Relaxed structures: Al5GaSb6

Films of Al5GaSb6 with (010) faces were cut to different thicknesses. Each has the bulk's composition, and bare surfaces. Indices refer to the conventional cell of the ordered crystal (Cm). On the cubic axes of the simpler crystal in which Al and Ga aren't told apart, (010) is of the type {110}. The in-plane lattice was held at the bulk's, and all atoms relaxed.

Al5GaSb6 (Cm), relaxed in r2SCAN (VASP):
{"group": "Cm", "cell": {"a": 7.563, "b": 13.101, "c": 7.563, "beta": 109.46}, "sites": [["Al", "2a", 0.3333, 0, 0.0001], ["Al", "4b", 0.3332, 0.1667, 0.4997], ["Al", "4b", 0.3336, 0.3337, 0.0002], ["Ga", "2a", 0.3332, 0.5, 0.5002], ["Sb", "2a", 0.2071, 0, 0.6246], ["Sb", "2a", 0.2087, 0.5, 0.1264], ["Sb", "4b", 0.2084, 0.1668, 0.1247], ["Sb", "4b", 0.2087, 0.334, 0.6248]]}

The (010) surface of Al5GaSb6 (Cm), 6.6 Å film, relaxed in r2SCAN (VASP):
12
Lattice="7.5635 -0.0004 0 -2.5193 7.1316 0 0 0 17.4063" pbc="T T F"
Sb 6.325 0.875 6.262
Sb 1.296 4.433 6.273
Al -1.062 3.426 6.968
Al 1.46 6.991 6.968
Al 7.306 0.182 8.703
Sb 2.319 1.032 8.703
Ga 2.279 3.738 8.703
Sb 4.844 4.601 8.703
Al -1.062 3.426 10.438
Al 1.46 6.991 10.438
Sb 6.325 0.875 11.144
Sb 1.296 4.433 11.134

The (010) surface of Al5GaSb6 (Cm), 13.2 Å film, relaxed in r2SCAN (VASP):
24
Lattice="7.5635 -0.0004 0 -2.5193 7.1316 0 0 0 24.0131" pbc="T T F"
Sb 6.372 0.843 6.261
Sb 1.348 4.396 6.297
Al -0.963 3.353 7.081
Al 1.563 6.922 7.079
Al 7.446 0.083 8.608
Ga 2.415 3.641 8.64
Sb 2.415 0.969 8.76
Sb 4.935 4.532 8.763
Al 3.699 0.059 10.949
Sb 6.231 0.944 10.861
Sb 1.189 4.506 10.869
Al 6.218 3.626 10.954
Al 7.477 0.06 13.06
Sb 2.449 0.941 13.145
Al 2.44 3.624 13.064
Sb 4.972 4.509 13.152
Sb 6.194 0.966 15.25
Sb 1.156 4.534 15.253
Ga 3.675 0.075 15.373
Al 6.186 3.649 15.405
Al 2.822 3.356 16.934
Al -2.222 6.919 16.932
Sb 2.607 0.83 17.716
Sb 5.113 4.408 17.752

The (010) surface of Al5GaSb6 (Cm), 19.8 Å film, relaxed in r2SCAN (VASP):
36
Lattice="7.5635 -0.0004 0 -2.5193 7.1316 0 0 0 30.6199" pbc="T T F"
Sb 6.401 0.821 6.299
Sb 1.377 4.377 6.335
Al -0.937 3.334 7.105
Al 1.588 6.905 7.109
Al 7.47 0.066 8.651
Ga 2.437 3.626 8.685
Sb 2.44 0.952 8.787
Sb 4.958 4.514 8.78
Sb 6.261 0.922 10.91
Sb 1.218 4.487 10.917
Al 3.729 0.038 10.967
Al 6.249 3.603 10.958
Al 7.506 0.039 13.116
Sb 2.467 0.928 13.149
Al 2.47 3.605 13.119
Sb 4.989 4.497 13.136
Ga 3.735 0.032 15.31
Sb 6.244 0.925 15.31
Al 6.254 3.601 15.31
Sb 1.211 4.501 15.31
Al 7.506 0.039 17.504
Sb 2.467 0.928 17.471
Al 2.47 3.605 17.501
Sb 4.989 4.497 17.484
Al 3.729 0.038 19.653
Sb 6.261 0.922 19.71
Al 6.249 3.603 19.662
Sb 1.218 4.487 19.703
Sb 2.44 0.952 21.833
Sb 4.958 4.514 21.84
Ga 2.437 3.626 21.935
Al 7.47 0.066 21.969
Al -0.937 3.334 23.515
Al 1.588 6.905 23.511
Sb 6.401 0.821 24.321
Sb 1.377 4.377 24.285
